Relaxed structures: HfSeTe

Sheets with different numbers of (001) layers were taken from layered HfSeTe, stacked as in the bulk. Indices refer to the conventional cell of the ordered crystal (Cm). On the hexagonal axes of the simpler crystal in which Se and Te aren't told apart, (001) is of the type {0001}. Each sheet stands free in vacuum, and its atoms and in-plane lattice relaxed.

HfSeTe (Cm), relaxed in r2SCAN+D3(BJ):
{"group": "Cm", "cell": {"a": 33.446, "b": 3.865, "c": 6.568, "beta": 90.51}, "sites": [["Hf", "2a", 0.0037, 0, 0.0197], ["Hf", "2a", 0.0996, 0.5, 0.0131], ["Hf", "2a", 0.1991, 0, 0.0076], ["Hf", "2a", 0.2988, 0.5, 0.0078], ["Hf", "2a", 0.3989, 0, 0.0075], ["Se", "2a", 0.0356, 0.5, 0.2505], ["Se", "2a", 0.0673, 0, 0.7805], ["Se", "2a", 0.1343, 0, 0.2382], ["Se", "2a", 0.2327, 0.5, 0.2304], ["Se", "2a", 0.3321, 0, 0.2304], ["Te", "2a", 0.1644, 0.5, 0.7301], ["Te", "2a", 0.2652, 0, 0.7282], ["Te", "2a", 0.3658, 0.5, 0.7323], ["Te", "2a", 0.4341, 0.5, 0.276], ["Te", "2a", 0.4684, 0, 0.7478]]}

HfSeTe (Cm), relaxed in rVV10:
{"group": "Cm", "cell": {"a": 33.815, "b": 3.896, "c": 6.561, "beta": 90.38}, "sites": [["Hf", "2a", 0.0041, 0, 0.0183], ["Hf", "2a", 0.0997, 0.5, 0.0129], ["Hf", "2a", 0.1989, 0, 0.0096], ["Hf", "2a", 0.2986, 0.5, 0.0099], ["Hf", "2a", 0.3988, 0, 0.0062], ["Se", "2a", 0.0356, 0.5, 0.2559], ["Se", "2a", 0.0675, 0, 0.7733], ["Se", "2a", 0.1341, 0, 0.2444], ["Se", "2a", 0.2326, 0.5, 0.2377], ["Se", "2a", 0.3322, 0, 0.2363], ["Te", "2a", 0.1646, 0.5, 0.7251], ["Te", "2a", 0.2651, 0, 0.7239], ["Te", "2a", 0.3654, 0.5, 0.726], ["Te", "2a", 0.4342, 0.5, 0.2786], ["Te", "2a", 0.4685, 0, 0.7419]]}

A sheet of HfSeTe (Cm), 1 layer, relaxed in r2SCAN+D3(BJ):
15
Lattice="16.8669 -0.0076 0 -0.4438 3.8512 0 0 0 16.6396" pbc="T T F"
Te 8.848 1.02 6.48
Te 5.242 2.555 6.52
Te 12.021 3.336 6.562
Te 15.599 1.798 6.671
Se 2.24 0.258 6.914
Hf 6.63 0.764 8.324
Hf 9.733 3.073 8.314
Hf 13.285 1.531 8.399
Hf 3.093 2.308 8.421
Hf 0.104 0.012 8.471
Se 11.019 1.27 9.793
Se 7.52 2.818 9.773
Se 4.484 0.517 9.875
Se 0.941 2.06 9.967
Te 14.204 3.588 10.189

A sheet of HfSeTe (Cm), 1 layer, relaxed in rVV10:
15
Lattice="17.0139 -0.0017 0 -0.4463 3.8729 0 0 0 16.6396" pbc="T T F"
Te 8.923 1.028 6.455
Te 5.293 2.572 6.49
Te 12.118 3.358 6.527
Te 15.723 1.812 6.625
Se 2.262 0.261 6.868
Hf 6.688 0.771 8.339
Hf 9.82 3.094 8.329
Hf 13.401 1.544 8.4
Hf 3.12 2.322 8.417
Hf 0.109 0.013 8.456
Se 11.124 1.282 9.834
Se 7.59 2.837 9.817
Se 4.518 0.521 9.909
Se 0.945 2.071 9.99
Te 14.34 3.615 10.217

A sheet of HfSeTe (Cm), 2 layers, relaxed in r2SCAN+D3(BJ):
30
Lattice="16.8525 -0.0065 0 -0.4431 3.8457 0 0 0 23.2002" pbc="T T F"
Te 8.822 1.017 6.502
Te 5.243 2.553 6.548
Te 11.974 3.328 6.514
Te 15.596 1.797 6.62
Se 2.258 0.26 6.903
Hf 13.271 1.529 8.331
Hf 9.725 3.069 8.325
Hf 0.109 0.013 8.429
Hf 6.619 0.763 8.36
Hf 3.083 2.304 8.433
Se 11.035 1.272 9.788
Se 7.521 2.815 9.805
Se 4.462 0.514 9.895
Se 0.919 2.054 9.955
Te 14.187 3.583 10.105
Te 8.813 1.016 13.081
Te 5.227 2.551 13.079
Te 15.535 1.79 13.249
Te 11.948 3.325 13.166
Se 2.19 0.252 13.429
Hf 6.585 0.759 14.9
Hf 3.054 2.3 14.935
Hf 9.678 3.064 14.93
Hf 0.073 0.008 15.027
Hf 13.232 1.525 14.987
Se 4.418 0.509 16.411
Se 10.974 1.265 16.402
Se 7.458 2.808 16.369
Se 0.92 2.054 16.512
Te 14.172 3.581 16.766

A sheet of HfSeTe (Cm), 2 layers, relaxed in rVV10:
30
Lattice="17.0151 -0.0005 0 -0.446 3.871 0 0 0 23.2002" pbc="T T F"
Te 8.894 1.025 6.484
Te 5.292 2.571 6.53
Te 12.069 3.352 6.473
Te 15.733 1.813 6.574
Se 2.281 0.263 6.867
Hf 13.39 1.543 8.322
Hf 9.811 3.092 8.343
Hf 0.11 0.013 8.416
Hf 6.674 0.769 8.385
Hf 3.105 2.319 8.443
Se 11.147 1.284 9.831
Se 4.494 0.518 9.944
Se 7.593 2.836 9.86
Se 0.914 2.067 9.988
Te 14.323 3.612 10.123
Te 5.294 2.571 13.041
Te 8.905 1.026 13.055
Te 12.059 3.351 13.13
Te 15.683 1.807 13.204
Se 2.219 0.256 13.368
Hf 6.653 0.767 14.91
Hf 3.092 2.317 14.917
Hf 9.776 3.088 14.948
Hf 0.089 0.01 15.008
Hf 13.366 1.54 14.984
Se 4.459 0.514 16.435
Se 11.097 1.279 16.443
Se 7.537 2.83 16.412
Se 0.938 2.069 16.529
Te 14.33 3.612 16.789
